V2Al3 (Cmcm)

V2Al3 was modelled from V2B3 (Cmcm) by replacing B by Al.

How was it computed?
VASP relaxed the cell in r2SCAN, with PBE PAW potentials (Al, V_sv), a 520 eV cutoff, Gaussian smearing of 0.1 eV. That geometry also served for LDA (VASP). A copy was also relaxed with PBEsol (GPAW) and the machine-learned potential PET-MAD-S 1.6.

Computing times, on virtual CPUs of a shared AMD EPYC server
Method | k-points | One run
r2SCAN (VASP) | 9×9×9 | not given
r2SCAN (GPAW) | 9×9×9 | 26 min on 8 CPUs
PBEsol (GPAW) | 9×9×9 | 9.6 min on 8 CPUs
LDA (VASP) | 9×9×9 | not given
TM (VASP) | 9×9×9 | not given
PET-MAD-S 1.6 | n/a | under 1 s on 1 CPU
One run is the wall time to compute the 10-atom cell from scratch, at fixed geometry with those k-points, plus any analysis of its bands, orbitals and charges, which differs between methods.

The cell's proportions changed by 63% as it relaxed. A machine-learned potential finds that this structure, once disturbed, distorts and gains at least 47 meV per atom. The density of states is a broadened average over interpolated bands, and can be 20% or more from the value at the Fermi level itself.

Where are the atoms?
data_V2Al3
_symmetry_space_group_name_H-M 'Cmcm'
_symmetry_Int_Tables_number 63
_cell_length_a 2.652
_cell_length_b 25.289
_cell_length_c 4.283
_cell_angle_alpha 90
_cell_angle_beta 90
_cell_angle_gamma 90
loop_
_atom_site_label
_atom_site_fract_x
_atom_site_fract_y
_atom_site_fract_z
Al1 0 0.3761 0.25
Al2 0 0.4749 0.25
Al3 0 0.6773 0.25
V1 0 0.076 0.25
V2 0 0.2216 0.75

What does the calculation predict?
Formation energy (eV/atom): r2SCAN gives −0.157, PBEsol gives −0.104, PET-MAD-S 1.6 gives −0.148
Volume per atom (Å³): r2SCAN gives 14.36, PBEsol gives 14.34, PET-MAD-S 1.6 gives 14.45
Density of states within 0.4 eV of E_F (states/eV per atom): r2SCAN gives 0.78, PBEsol gives 0.86, LDA gives 0.87

It has no band gap in r2SCAN, and the states at the Fermi level are mainly V d.

What is known of its stability?
At 0 K, PET-MAD-S 1.6 finds it unstable, with imaginary vibration at the zone centre (down to 105i cm⁻¹).